Relaxed structures: Li2AcBS4

In Li2AcBS4, one Ac atom in 4 was replaced by Sr, Ba or La. All runs used one cell of 32 atoms, in which the atoms and the lattice relaxed.

Li2AcBS4 (I-42m), relaxed in r2SCAN:
{"group": "I-42m", "cell": {"a": 6.36, "c": 7.507}, "sites": [["Ac", "2a", 0, 0, 0], ["B", "2b", 0, 0, 0.5], ["Li", "4d", 0, 0.5, 0.25], ["S", "8i", 0.1787, 0.1787, 0.6466]]}

Sr substituting for Ac in Li2AcBS4 (I-42m), 1 in 4, relaxed in r2SCAN:
{"group": "I-4m2", "cell": {"a": 8.992, "c": 14.972}, "sites": [["Ac", "2b", 0, 0, 0.5], ["Ac", "2c", 0, 0.5, 0.25], ["Ac", "2d", 0, 0.5, 0.75], ["B", "4e", 0, 0, 0.2513], ["B", "4f", 0, 0.5, 0.503], ["Li", "16j", 0.2463, 0.2479, 0.123], ["S", "8i", 0, 0.1789, 0.6753], ["S", "8i", 0, 0.179, 0.1791], ["S", "8i", 0, 0.3205, 0.9257], ["S", "8i", 0, 0.322, 0.4284], ["Sr", "2a", 0, 0, 0]]}

Sr substituting for Ac in Li2AcBS4 (I-42m), 1 in 4, relaxed in PBEsol:
{"group": "I-4m2", "cell": {"a": 8.93, "c": 14.673}, "sites": [["Ac", "2b", 0, 0, 0.5], ["Ac", "2c", 0, 0.5, 0.25], ["Ac", "2d", 0, 0.5, 0.75], ["B", "4e", 0, 0, 0.2513], ["B", "4f", 0, 0.5, 0.5031], ["Li", "16j", 0.2467, 0.2483, 0.1232], ["S", "8i", 0, 0.18, 0.1786], ["S", "8i", 0, 0.1801, 0.675], ["S", "8i", 0, 0.3193, 0.9251], ["S", "8i", 0, 0.321, 0.4281], ["Sr", "2a", 0, 0, 0]]}

Ba substituting for Ac in Li2AcBS4 (I-42m), 1 in 4, relaxed in r2SCAN:
{"group": "I-4m2", "cell": {"a": 9.03, "c": 15.11}, "sites": [["Ac", "2b", 0, 0, 0.5], ["Ac", "2c", 0, 0.5, 0.25], ["Ac", "2d", 0, 0.5, 0.75], ["B", "4e", 0, 0, 0.2542], ["B", "4f", 0, 0.5, 0.5048], ["Ba", "2a", 0, 0, 0], ["Li", "16j", 0.2464, 0.2494, 0.1247], ["S", "8i", 0, 0.1787, 0.6738], ["S", "8i", 0, 0.1804, 0.1839], ["S", "8i", 0, 0.3234, 0.923], ["S", "8i", 0, 0.3234, 0.4298]]}

Ba substituting for Ac in Li2AcBS4 (I-42m), 1 in 4, relaxed in PBEsol:
{"group": "I-4m2", "cell": {"a": 8.965, "c": 14.811}, "sites": [["Ac", "2b", 0, 0, 0.5], ["Ac", "2c", 0, 0.5, 0.25], ["Ac", "2d", 0, 0.5, 0.75], ["B", "4e", 0, 0, 0.2542], ["B", "4f", 0, 0.5, 0.5047], ["Ba", "2a", 0, 0, 0], ["Li", "16j", 0.2465, 0.2496, 0.1249], ["S", "8i", 0, 0.1799, 0.6734], ["S", "8i", 0, 0.1814, 0.1835], ["S", "8i", 0, 0.3221, 0.9227], ["S", "8i", 0, 0.3224, 0.4292]]}

La substituting for Ac in Li2AcBS4 (I-42m), 1 in 4, relaxed in r2SCAN:
{"group": "I-4m2", "cell": {"a": 8.975, "c": 14.888}, "sites": [["Ac", "2b", 0, 0, 0.5], ["Ac", "2c", 0, 0.5, 0.25], ["Ac", "2d", 0, 0.5, 0.75], ["B", "4e", 0, 0, 0.2478], ["B", "4f", 0, 0.5, 0.0013], ["La", "2a", 0, 0, 0], ["Li", "16j", 0.2486, 0.2498, 0.8765], ["S", "8i", 0, 0.1773, 0.173], ["S", "8i", 0, 0.1789, 0.6778], ["S", "8i", 0, 0.3194, 0.9285], ["S", "8i", 0, 0.3202, 0.4257]]}

La substituting for Ac in Li2AcBS4 (I-42m), 1 in 4, relaxed in PBEsol:
{"group": "I-4m2", "cell": {"a": 8.913, "c": 14.597}, "sites": [["Ac", "2b", 0, 0, 0.5], ["Ac", "2c", 0, 0.5, 0.25], ["Ac", "2d", 0, 0.5, 0.75], ["B", "4e", 0, 0, 0.2477], ["B", "4f", 0, 0.5, 0.0012], ["La", "2a", 0, 0, 0], ["Li", "16j", 0.2487, 0.25, 0.8765], ["S", "8i", 0, 0.1783, 0.1723], ["S", "8i", 0, 0.1799, 0.6775], ["S", "8i", 0, 0.3183, 0.9282], ["S", "8i", 0, 0.319, 0.4253]]}
